Relaxed structures: RhSn

Films of RhSn were cut with (10-10) or (11-20) faces. Each has the bulk's composition, and bare surfaces. The in-plane lattice was held at the bulk's, and all atoms relaxed.

RhSn (P63/mmc), relaxed in r2SCAN:
{"group": "P6_3/mmc", "cell": {"a": 3.918, "c": 5.731}, "sites": [["Rh", "2a", 0, 0, 0], ["Sn", "2c", "1/3", "2/3", 0.25]]}

The (10-10) surface of RhSn (P63/mmc), 10.1 Å film, relaxed in r2SCAN:
12
Lattice="3.9182 0 0 0 5.7308 0 0 0 22.0165" pbc="T T F"
Sn 0 1.433 6.771
Rh 1.959 2.897 7.614
Rh 1.959 5.699 7.614
Sn 0 4.298 8.757
Sn 1.959 1.433 9.827
Rh 0 0 11.008
Rh 0 2.865 11.008
Sn 1.959 4.298 12.19
Sn 0 1.433 13.259
Rh 1.959 0.031 14.402
Rh 1.959 2.834 14.402
Sn 0 4.298 15.246

The (10-10) surface of RhSn (P63/mmc), 10.1 Å film, relaxed in PBEsol:
12
Lattice="3.9052 0 0 0 5.6829 0 0 0 22.0165" pbc="T T F"
Sn 0 1.421 6.788
Rh 1.953 2.878 7.623
Rh 1.953 5.646 7.623
Sn 0 4.262 8.768
Sn 1.953 1.421 9.832
Rh 0 0 11.008
Rh 0 2.841 11.008
Sn 1.953 4.262 12.185
Sn 0 1.421 13.249
Rh 1.953 0.037 14.394
Rh 1.953 2.805 14.394
Sn 0 4.262 15.228

The (11-20) surface of RhSn (P63/mmc), 7.8 Å film, relaxed in r2SCAN:
16
Lattice="5.7308 0 0 0 6.7865 0 0 0 18.8564" pbc="T T F"
Rh 0 3.393 6.443
Rh 2.865 3.393 6.443
Sn 4.298 1.254 6.702
Sn 1.433 5.532 6.702
Sn 1.433 2.307 8.329
Sn 4.298 4.48 8.329
Rh 0 0 8.488
Rh 2.865 0 8.488
Rh 0 3.393 10.368
Rh 2.865 3.393 10.368
Sn 4.298 1.087 10.528
Sn 1.433 5.7 10.528
Sn 1.433 2.139 12.155
Sn 4.298 4.647 12.155
Rh 0 0 12.413
Rh 2.865 0 12.413

The (11-20) surface of RhSn (P63/mmc), 7.8 Å film, relaxed in PBEsol:
16
Lattice="5.6829 0 0 0 6.7641 0 0 0 18.8564" pbc="T T F"
Rh 0 3.382 6.427
Rh 2.841 3.382 6.427
Sn 4.262 1.252 6.732
Sn 1.421 5.512 6.732
Sn 1.421 2.293 8.314
Sn 4.262 4.471 8.314
Rh 0 0 8.522
Rh 2.841 0 8.522
Rh 0 3.382 10.334
Rh 2.841 3.382 10.334
Sn 4.262 1.089 10.542
Sn 1.421 5.675 10.542
Sn 1.421 2.13 12.124
Sn 4.262 4.634 12.124
Rh 0 0 12.43
Rh 2.841 0 12.43
